Relaxed structures: V4N

Biaxial strain was applied to V4N in the (110) plane. Positive strain is tensile. The atoms and the rest of the lattice relaxed, so that the only stress is the imposed one.

V4N (Pm-3m), relaxed in r2SCAN (our DFT code):
{"group": "Pm-3m", "cell": {"a": 3.909}, "sites": [["N", "1b", 0.5, 0.5, 0.5], ["V", "1a", 0, 0, 0], ["V", "3c", 0, 0.5, 0.5]]}

V4N (Pm-3m), relaxed in LDA (our DFT code):
{"group": "Pm-3m", "cell": {"a": 3.852}, "sites": [["N", "1b", 0.5, 0.5, 0.5], ["V", "1a", 0, 0, 0], ["V", "3c", 0, 0.5, 0.5]]}

V4N (Pm-3m), relaxed in r2SCAN+rVV10 (our DFT code):
{"group": "Pm-3m", "cell": {"a": 3.901}, "sites": [["N", "1b", 0.5, 0.5, 0.5], ["V", "1a", 0, 0, 0], ["V", "3c", 0, 0.5, 0.5]]}

V4N (Pm-3m), -1% biaxial strain in the (110) plane, relaxed in r2SCAN (our DFT code):
{"group": "Cmmm", "cell": {"a": 5.473, "b": 5.654, "c": 3.87}, "sites": [["N", "2c", 0, 0.5, 0.5], ["V", "2a", 0, 0, 0], ["V", "2b", 0, 0.5, 0], ["V", "4f", 0.25, 0.25, 0.5]]}

V4N (Pm-3m), -1% biaxial strain in the (110) plane, relaxed in PBEsol (VASP):
{"group": "Cmmm", "cell": {"a": 5.442, "b": 5.599, "c": 3.848}, "sites": [["N", "2c", 0, 0.5, 0.5], ["V", "2a", 0, 0, 0], ["V", "2b", 0, 0.5, 0], ["V", "4f", 0.25, 0.25, 0.5]]}

V4N (Pm-3m), -1% biaxial strain in the (110) plane, relaxed in LDA (our DFT code):
{"group": "Cmmm", "cell": {"a": 5.393, "b": 5.547, "c": 3.813}, "sites": [["N", "2c", 0, 0.5, 0.5], ["V", "2a", 0, 0, 0], ["V", "2b", 0, 0.5, 0], ["V", "4f", 0.25, 0.25, 0.5]]}

V4N (Pm-3m), -1% biaxial strain in the (110) plane, relaxed in r2SCAN+rVV10 (our DFT code):
{"group": "Cmmm", "cell": {"a": 5.461, "b": 5.643, "c": 3.862}, "sites": [["N", "2c", 0, 0.5, 0.5], ["V", "2a", 0, 0, 0], ["V", "2b", 0, 0.5, 0], ["V", "4f", 0.25, 0.25, 0.5]]}

V4N (Pm-3m), -1% biaxial strain in the (110) plane, relaxed in HSE06 (our DFT code):
{"group": "Cmmm", "cell": {"a": 5.43, "b": 5.694, "c": 3.84}, "sites": [["N", "2c", 0, 0.5, 0.5], ["V", "2a", 0, 0, 0], ["V", "2b", 0, 0.5, 0], ["V", "4f", 0.25, 0.25, 0.5]]}

V4N (Pm-3m), -0.5% biaxial strain in the (110) plane, relaxed in r2SCAN (our DFT code):
{"group": "Cmmm", "cell": {"a": 5.5, "b": 5.598, "c": 3.889}, "sites": [["N", "2c", 0, 0.5, 0.5], ["V", "2a", 0, 0, 0], ["V", "2b", 0, 0.5, 0], ["V", "4f", 0.25, 0.25, 0.5]]}

V4N (Pm-3m), -0.5% biaxial strain in the (110) plane, relaxed in PBEsol (VASP):
{"group": "Cmmm", "cell": {"a": 5.469, "b": 5.55, "c": 3.868}, "sites": [["N", "2c", 0, 0.5, 0.5], ["V", "2a", 0, 0, 0], ["V", "2b", 0, 0.5, 0], ["V", "4f", 0.25, 0.25, 0.5]]}

V4N (Pm-3m), -0.5% biaxial strain in the (110) plane, relaxed in LDA (our DFT code):
{"group": "Cmmm", "cell": {"a": 5.42, "b": 5.499, "c": 3.832}, "sites": [["N", "2c", 0, 0.5, 0.5], ["V", "2a", 0, 0, 0], ["V", "2b", 0, 0.5, 0], ["V", "4f", 0.25, 0.25, 0.5]]}

V4N (Pm-3m), -0.5% biaxial strain in the (110) plane, relaxed in r2SCAN+rVV10 (our DFT code):
{"group": "Cmmm", "cell": {"a": 5.489, "b": 5.587, "c": 3.881}, "sites": [["N", "2c", 0, 0.5, 0.5], ["V", "2a", 0, 0, 0], ["V", "2b", 0, 0.5, 0], ["V", "4f", 0.25, 0.25, 0.5]]}

V4N (Pm-3m), -0.5% biaxial strain in the (110) plane, relaxed in HSE06 (our DFT code):
{"group": "Cmmm", "cell": {"a": 5.458, "b": 5.663, "c": 3.859}, "sites": [["N", "2c", 0, 0.5, 0.5], ["V", "2a", 0, 0, 0], ["V", "2b", 0, 0.5, 0], ["V", "4f", 0.25, 0.25, 0.5]]}

V4N (Pm-3m), +0.5% biaxial strain in the (110) plane, relaxed in r2SCAN (our DFT code):
{"group": "Cmmm", "cell": {"a": 5.454, "b": 5.556, "c": 3.928}, "sites": [["N", "2c", 0, 0.5, 0.5], ["V", "2a", 0, 0, 0], ["V", "2b", 0, 0.5, 0], ["V", "4f", 0.25, 0.25, 0.5]]}

V4N (Pm-3m), +0.5% biaxial strain in the (110) plane, relaxed in PBEsol (VASP):
{"group": "Cmmm", "cell": {"a": 5.439, "b": 5.524, "c": 3.906}, "sites": [["N", "2c", 0, 0.5, 0.5], ["V", "2a", 0, 0, 0], ["V", "2b", 0, 0.5, 0], ["V", "4f", 0.25, 0.25, 0.5]]}

V4N (Pm-3m), +0.5% biaxial strain in the (110) plane, relaxed in LDA (our DFT code):
{"group": "Cmmm", "cell": {"a": 5.391, "b": 5.474, "c": 3.871}, "sites": [["N", "2c", 0, 0.5, 0.5], ["V", "2a", 0, 0, 0], ["V", "2b", 0, 0.5, 0], ["V", "4f", 0.25, 0.25, 0.5]]}

V4N (Pm-3m), +0.5% biaxial strain in the (110) plane, relaxed in r2SCAN+rVV10 (our DFT code):
{"group": "Cmmm", "cell": {"a": 5.441, "b": 5.544, "c": 3.92}, "sites": [["N", "2c", 0, 0.5, 0.5], ["V", "2a", 0, 0, 0], ["V", "2b", 0, 0.5, 0], ["V", "4f", 0.25, 0.25, 0.5]]}

V4N (Pm-3m), +0.5% biaxial strain in the (110) plane, relaxed in HSE06 (our DFT code):
{"group": "Cmmm", "cell": {"a": 5.317, "b": 5.513, "c": 3.898}, "sites": [["N", "2c", 0, 0.5, 0.5], ["V", "2a", 0, 0, 0], ["V", "2b", 0, 0.5, 0], ["V", "4f", 0.25, 0.25, 0.5]]}

V4N (Pm-3m), +1% biaxial strain in the (110) plane, relaxed in r2SCAN (our DFT code):
{"group": "Cmmm", "cell": {"a": 5.388, "b": 5.583, "c": 3.948}, "sites": [["N", "2c", 0, 0.5, 0.5], ["V", "2a", 0, 0, 0], ["V", "2b", 0, 0.5, 0], ["V", "4f", 0.25, 0.25, 0.5]]}

V4N (Pm-3m), +1% biaxial strain in the (110) plane, relaxed in PBEsol (VASP):
{"group": "Cmmm", "cell": {"a": 5.382, "b": 5.552, "c": 3.926}, "sites": [["N", "2c", 0, 0.5, 0.5], ["V", "2a", 0, 0, 0], ["V", "2b", 0, 0.5, 0], ["V", "4f", 0.25, 0.25, 0.5]]}

V4N (Pm-3m), +1% biaxial strain in the (110) plane, relaxed in LDA (our DFT code):
{"group": "Cmmm", "cell": {"a": 5.334, "b": 5.501, "c": 3.89}, "sites": [["N", "2c", 0, 0.5, 0.5], ["V", "2a", 0, 0, 0], ["V", "2b", 0, 0.5, 0], ["V", "4f", 0.25, 0.25, 0.5]]}

V4N (Pm-3m), +1% biaxial strain in the (110) plane, relaxed in r2SCAN+rVV10 (our DFT code):
{"group": "Cmmm", "cell": {"a": 5.378, "b": 5.572, "c": 3.94}, "sites": [["N", "2c", 0, 0.5, 0.5], ["V", "2a", 0, 0, 0], ["V", "2b", 0, 0.5, 0], ["V", "4f", 0.25, 0.25, 0.5]]}

V4N (Pm-3m), +1% biaxial strain in the (110) plane, relaxed in HSE06 (our DFT code):
{"group": "Cmmm", "cell": {"a": 5.278, "b": 5.54, "c": 3.917}, "sites": [["N", "2c", 0, 0.5, 0.5], ["V", "2a", 0, 0, 0], ["V", "2b", 0, 0.5, 0], ["V", "4f", 0.25, 0.25, 0.5]]}

V4N (Pm-3m), +1% biaxial strain in the (110) plane, other dimensions held, relaxed in r2SCAN (our DFT code):
{"group": "Cmmm", "cell": {"a": 5.528, "b": 5.583, "c": 3.948}, "sites": [["N", "2c", 0, 0.5, 0.5], ["V", "2a", 0, 0, 0], ["V", "2b", 0, 0.5, 0], ["V", "4f", 0.25, 0.25, 0.5]]}

V4N (Pm-3m), +1% biaxial strain in the (110) plane, other dimensions held, relaxed in PBEsol (VASP):
{"group": "Cmmm", "cell": {"a": 5.497, "b": 5.552, "c": 3.926}, "sites": [["N", "2c", 0, 0.5, 0.5], ["V", "2a", 0, 0, 0], ["V", "2b", 0, 0.5, 0], ["V", "4f", 0.25, 0.25, 0.5]]}

V4N (Pm-3m), +1% biaxial strain in the (110) plane, other dimensions held, relaxed in LDA (our DFT code):
{"group": "Cmmm", "cell": {"a": 5.447, "b": 5.501, "c": 3.89}, "sites": [["N", "2c", 0, 0.5, 0.5], ["V", "2a", 0, 0, 0], ["V", "2b", 0, 0.5, 0], ["V", "4f", 0.25, 0.25, 0.5]]}

V4N (Pm-3m), +1% biaxial strain in the (110) plane, other dimensions held, relaxed in r2SCAN+rVV10 (our DFT code):
{"group": "Cmmm", "cell": {"a": 5.516, "b": 5.572, "c": 3.94}, "sites": [["N", "2c", 0, 0.5, 0.5], ["V", "2a", 0, 0, 0], ["V", "2b", 0, 0.5, 0], ["V", "4f", 0.25, 0.25, 0.5]]}

V4N (Pm-3m), +1% biaxial strain in the (110) plane, other dimensions held, relaxed in HSE06 (our DFT code):
{"group": "Cmmm", "cell": {"a": 5.485, "b": 5.54, "c": 3.917}, "sites": [["N", "2c", 0, 0.5, 0.5], ["V", "2a", 0, 0, 0], ["V", "2b", 0, 0.5, 0], ["V", "4f", 0.25, 0.25, 0.5]]}
